Relaxed structures: BaLaAgS3

A uniaxial stress strained BaLaAgS3 along [001]. Positive strain is tensile. Indices refer to the conventional cell of the ordered crystal (Cmcm). The atoms and the rest of the lattice relaxed, so that the only stress is the imposed one.

BaLaAgS3 (Cmcm), relaxed in PBEsol+D3(BJ) (GPAW):
{"group": "Cmcm", "cell": {"a": 4.153, "b": 13.288, "c": 10.482}, "sites": [["Ag", "4c", 0, 0.4703, 0.75], ["Ba", "4c", 0, 0.2529, 0.25], ["La", "4a", 0, 0, 0], ["S", "4c", 0, 0.0793, 0.75], ["S", "8f", 0, 0.3582, 0.56]]}

BaLaAgS3 (Cmcm), relaxed in r2SCAN+SOC (our DFT code):
{"group": "Cmcm", "cell": {"a": 4.258, "b": 13.795, "c": 10.795}, "sites": [["Ag", "4c", 0, 0.4729, 0.75], ["Ba", "4c", 0, 0.2522, 0.25], ["La", "4a", 0, 0, 0], ["S", "4c", 0, 0.0798, 0.75], ["S", "8f", 0, 0.3631, 0.5627]]}

BaLaAgS3 (Cmcm), relaxed in vdW-DF-C09 (SIESTA):
{"group": "Cmcm", "cell": {"a": 4.225, "b": 13.525, "c": 10.611}, "sites": [["Ag", "4c", 0, 0.4712, 0.75], ["Ba", "4c", 0, 0.2521, 0.25], ["La", "4a", 0, 0, 0], ["S", "4c", 0, 0.0808, 0.75], ["S", "8f", 0, 0.3588, 0.5588]]}

BaLaAgS3 (Cmcm), -3% uniaxial strain along [001], relaxed in HSE06 (our DFT code):
{"group": "Cmcm", "cell": {"a": 4.268, "b": 13.934, "c": 10.474}, "sites": [["Ag", "4c", 0, 0.4757, 0.75], ["Ba", "4c", 0, 0.2526, 0.25], ["La", "4a", 0, 0, 0], ["S", "4c", 0, 0.0825, 0.75], ["S", "8f", 0, 0.3642, 0.5607]]}

BaLaAgS3 (Cmcm), -3% uniaxial strain along [001], relaxed in PBEsol (our DFT code):
{"group": "Cmcm", "cell": {"a": 4.208, "b": 13.687, "c": 10.318}, "sites": [["Ag", "4c", 0, 0.475, 0.75], ["Ba", "4c", 0, 0.2528, 0.25], ["La", "4a", 0, 0, 0], ["S", "4c", 0, 0.0823, 0.75], ["S", "8f", 0, 0.362, 0.5608]]}

BaLaAgS3 (Cmcm), -3% uniaxial strain along [001], relaxed in r2SCAN (our DFT code):
{"group": "Cmcm", "cell": {"a": 4.278, "b": 13.942, "c": 10.469}, "sites": [["Ag", "4c", 0, 0.475, 0.75], ["Ba", "4c", 0, 0.2529, 0.25], ["La", "4a", 0, 0, 0], ["S", "4c", 0, 0.0819, 0.75], ["S", "8f", 0, 0.3635, 0.5604]]}

BaLaAgS3 (Cmcm), -3% uniaxial strain along [001], relaxed in r2SCAN+SOC (our DFT code):
{"group": "Cmcm", "cell": {"a": 4.277, "b": 13.944, "c": 10.471}, "sites": [["Ag", "4c", 0, 0.4749, 0.75], ["Ba", "4c", 0, 0.2529, 0.25], ["La", "4a", 0, 0, 0], ["S", "4c", 0, 0.0819, 0.75], ["S", "8f", 0, 0.3635, 0.5605]]}

BaLaAgS3 (Cmcm), -3% uniaxial strain along [001], relaxed in vdW-DF-C09 (SIESTA):
{"group": "Cmcm", "cell": {"a": 4.244, "b": 13.69, "c": 10.292}, "sites": [["Ag", "4c", 0, 0.4746, 0.75], ["Ba", "4c", 0, 0.2519, 0.25], ["La", "4a", 0, 0, 0], ["S", "4c", 0, 0.0843, 0.75], ["S", "8f", 0, 0.3599, 0.5572]]}

BaLaAgS3 (Cmcm), -1.5% uniaxial strain along [001], relaxed in HSE06 (our DFT code):
{"group": "Cmcm", "cell": {"a": 4.258, "b": 13.864, "c": 10.636}, "sites": [["Ag", "4c", 0, 0.4747, 0.75], ["Ba", "4c", 0, 0.2522, 0.25], ["La", "4a", 0, 0, 0], ["S", "4c", 0, 0.0815, 0.75], ["S", "8f", 0, 0.3641, 0.5618]]}

BaLaAgS3 (Cmcm), -1.5% uniaxial strain along [001], relaxed in PBEsol (our DFT code):
{"group": "Cmcm", "cell": {"a": 4.199, "b": 13.608, "c": 10.477}, "sites": [["Ag", "4c", 0, 0.4738, 0.75], ["Ba", "4c", 0, 0.2526, 0.25], ["La", "4a", 0, 0, 0], ["S", "4c", 0, 0.081, 0.75], ["S", "8f", 0, 0.3617, 0.5619]]}

BaLaAgS3 (Cmcm), -1.5% uniaxial strain along [001], relaxed in r2SCAN (our DFT code):
{"group": "Cmcm", "cell": {"a": 4.267, "b": 13.867, "c": 10.631}, "sites": [["Ag", "4c", 0, 0.4737, 0.75], ["Ba", "4c", 0, 0.2527, 0.25], ["La", "4a", 0, 0, 0], ["S", "4c", 0, 0.0806, 0.75], ["S", "8f", 0, 0.3633, 0.5614]]}

BaLaAgS3 (Cmcm), -1.5% uniaxial strain along [001], relaxed in r2SCAN+SOC (our DFT code):
{"group": "Cmcm", "cell": {"a": 4.267, "b": 13.869, "c": 10.633}, "sites": [["Ag", "4c", 0, 0.4737, 0.75], ["Ba", "4c", 0, 0.2527, 0.25], ["La", "4a", 0, 0, 0], ["S", "4c", 0, 0.0807, 0.75], ["S", "8f", 0, 0.3632, 0.5615]]}

BaLaAgS3 (Cmcm), -1.5% uniaxial strain along [001], relaxed in vdW-DF-C09 (SIESTA):
{"group": "Cmcm", "cell": {"a": 4.233, "b": 13.607, "c": 10.452}, "sites": [["Ag", "4c", 0, 0.4727, 0.75], ["Ba", "4c", 0, 0.2521, 0.25], ["La", "4a", 0, 0, 0], ["S", "4c", 0, 0.0824, 0.75], ["S", "8f", 0, 0.3593, 0.5579]]}

BaLaAgS3 (Cmcm), +1.5% uniaxial strain along [001], relaxed in HSE06 (our DFT code):
{"group": "Cmcm", "cell": {"a": 4.241, "b": 13.733, "c": 10.959}, "sites": [["Ag", "4c", 0, 0.4739, 0.75], ["Ba", "4c", 0, 0.2508, 0.25], ["La", "4a", 0, 0, 0], ["S", "4c", 0, 0.0807, 0.75], ["S", "8f", 0, 0.3643, 0.5645]]}

BaLaAgS3 (Cmcm), +1.5% uniaxial strain along [001], relaxed in PBEsol (our DFT code):
{"group": "Cmcm", "cell": {"a": 4.184, "b": 13.461, "c": 10.796}, "sites": [["Ag", "4c", 0, 0.4724, 0.75], ["Ba", "4c", 0, 0.2517, 0.25], ["La", "4a", 0, 0, 0], ["S", "4c", 0, 0.0793, 0.75], ["S", "8f", 0, 0.3615, 0.5645]]}

BaLaAgS3 (Cmcm), +1.5% uniaxial strain along [001], relaxed in r2SCAN (our DFT code):
{"group": "Cmcm", "cell": {"a": 4.251, "b": 13.723, "c": 10.955}, "sites": [["Ag", "4c", 0, 0.4725, 0.75], ["Ba", "4c", 0, 0.2516, 0.25], ["La", "4a", 0, 0, 0], ["S", "4c", 0, 0.0793, 0.75], ["S", "8f", 0, 0.3633, 0.564]]}

BaLaAgS3 (Cmcm), +1.5% uniaxial strain along [001], relaxed in r2SCAN+SOC (our DFT code):
{"group": "Cmcm", "cell": {"a": 4.251, "b": 13.723, "c": 10.957}, "sites": [["Ag", "4c", 0, 0.4725, 0.75], ["Ba", "4c", 0, 0.2516, 0.25], ["La", "4a", 0, 0, 0], ["S", "4c", 0, 0.0793, 0.75], ["S", "8f", 0, 0.3632, 0.564]]}

BaLaAgS3 (Cmcm), +1.5% uniaxial strain along [001], relaxed in vdW-DF-C09 (SIESTA):
{"group": "Cmcm", "cell": {"a": 4.218, "b": 13.443, "c": 10.77}, "sites": [["Ag", "4c", 0, 0.4701, 0.75], ["Ba", "4c", 0, 0.2519, 0.25], ["La", "4a", 0, 0, 0], ["S", "4c", 0, 0.0796, 0.75], ["S", "8f", 0, 0.3585, 0.5599]]}

BaLaAgS3 (Cmcm), +3% uniaxial strain along [001], relaxed in HSE06 (our DFT code):
{"group": "Cmcm", "cell": {"a": 4.234, "b": 13.671, "c": 11.121}, "sites": [["Ag", "4c", 0, 0.474, 0.75], ["Ba", "4c", 0, 0.2498, 0.25], ["La", "4a", 0, 0, 0], ["S", "4c", 0, 0.0808, 0.75], ["S", "8f", 0, 0.3646, 0.5661]]}

BaLaAgS3 (Cmcm), +3% uniaxial strain along [001], relaxed in PBEsol (our DFT code):
{"group": "Cmcm", "cell": {"a": 4.179, "b": 13.392, "c": 10.956}, "sites": [["Ag", "4c", 0, 0.4722, 0.75], ["Ba", "4c", 0, 0.2509, 0.25], ["La", "4a", 0, 0, 0], ["S", "4c", 0, 0.079, 0.75], ["S", "8f", 0, 0.3617, 0.5659]]}

BaLaAgS3 (Cmcm), +3% uniaxial strain along [001], relaxed in r2SCAN (our DFT code):
{"group": "Cmcm", "cell": {"a": 4.245, "b": 13.654, "c": 11.117}, "sites": [["Ag", "4c", 0, 0.4724, 0.75], ["Ba", "4c", 0, 0.2508, 0.25], ["La", "4a", 0, 0, 0], ["S", "4c", 0, 0.0792, 0.75], ["S", "8f", 0, 0.3635, 0.5654]]}

BaLaAgS3 (Cmcm), +3% uniaxial strain along [001], relaxed in PBEsol+D3(BJ) (GPAW):
{"group": "Cmcm", "cell": {"a": 4.143, "b": 13.132, "c": 10.796}, "sites": [["Ag", "4c", 0, 0.4687, 0.75], ["Ba", "4c", 0, 0.2523, 0.25], ["La", "4a", 0, 0, 0], ["S", "4c", 0, 0.0773, 0.75], ["S", "8f", 0, 0.3578, 0.5624]]}

BaLaAgS3 (Cmcm), +3% uniaxial strain along [001], relaxed in r2SCAN+SOC (our DFT code):
{"group": "Cmcm", "cell": {"a": 4.244, "b": 13.655, "c": 11.119}, "sites": [["Ag", "4c", 0, 0.4724, 0.75], ["Ba", "4c", 0, 0.2508, 0.25], ["La", "4a", 0, 0, 0], ["S", "4c", 0, 0.0792, 0.75], ["S", "8f", 0, 0.3634, 0.5655]]}

BaLaAgS3 (Cmcm), +3% uniaxial strain along [001], relaxed in vdW-DF-C09 (SIESTA):
{"group": "Cmcm", "cell": {"a": 4.214, "b": 13.365, "c": 10.929}, "sites": [["Ag", "4c", 0, 0.4693, 0.75], ["Ba", "4c", 0, 0.2515, 0.25], ["La", "4a", 0, 0, 0], ["S", "4c", 0, 0.0787, 0.75], ["S", "8f", 0, 0.3583, 0.5612]]}

BaLaAgS3 (Cmcm), +3% uniaxial strain along [001], other dimensions held, relaxed in HSE06 (our DFT code):
{"group": "Cmcm", "cell": {"a": 4.248, "b": 13.797, "c": 11.121}, "sites": [["Ag", "4c", 0, 0.4752, 0.75], ["Ba", "4c", 0, 0.2496, 0.25], ["La", "4a", 0, 0, 0], ["S", "4c", 0, 0.0813, 0.75], ["S", "8f", 0, 0.3659, 0.5666]]}

BaLaAgS3 (Cmcm), +3% uniaxial strain along [001], other dimensions held, relaxed in PBEsol (our DFT code):
{"group": "Cmcm", "cell": {"a": 4.191, "b": 13.533, "c": 10.956}, "sites": [["Ag", "4c", 0, 0.4735, 0.75], ["Ba", "4c", 0, 0.2506, 0.25], ["La", "4a", 0, 0, 0], ["S", "4c", 0, 0.0796, 0.75], ["S", "8f", 0, 0.3631, 0.5665]]}

BaLaAgS3 (Cmcm), +3% uniaxial strain along [001], other dimensions held, relaxed in r2SCAN (our DFT code):
{"group": "Cmcm", "cell": {"a": 4.258, "b": 13.794, "c": 11.117}, "sites": [["Ag", "4c", 0, 0.4736, 0.75], ["Ba", "4c", 0, 0.2506, 0.25], ["La", "4a", 0, 0, 0], ["S", "4c", 0, 0.0798, 0.75], ["S", "8f", 0, 0.3648, 0.5659]]}

BaLaAgS3 (Cmcm), +3% uniaxial strain along [001], other dimensions held, relaxed in r2SCAN+SOC (our DFT code):
{"group": "Cmcm", "cell": {"a": 4.258, "b": 13.795, "c": 11.119}, "sites": [["Ag", "4c", 0, 0.4736, 0.75], ["Ba", "4c", 0, 0.2506, 0.25], ["La", "4a", 0, 0, 0], ["S", "4c", 0, 0.0798, 0.75], ["S", "8f", 0, 0.3648, 0.566]]}

BaLaAgS3 (Cmcm), +3% uniaxial strain along [001], other dimensions held, relaxed in vdW-DF-C09 (SIESTA):
{"group": "Cmcm", "cell": {"a": 4.226, "b": 13.525, "c": 10.929}, "sites": [["Ag", "4c", 0, 0.4704, 0.75], ["Ba", "4c", 0, 0.2515, 0.25], ["La", "4a", 0, 0, 0], ["S", "4c", 0, 0.0792, 0.75], ["S", "8f", 0, 0.3598, 0.5617]]}
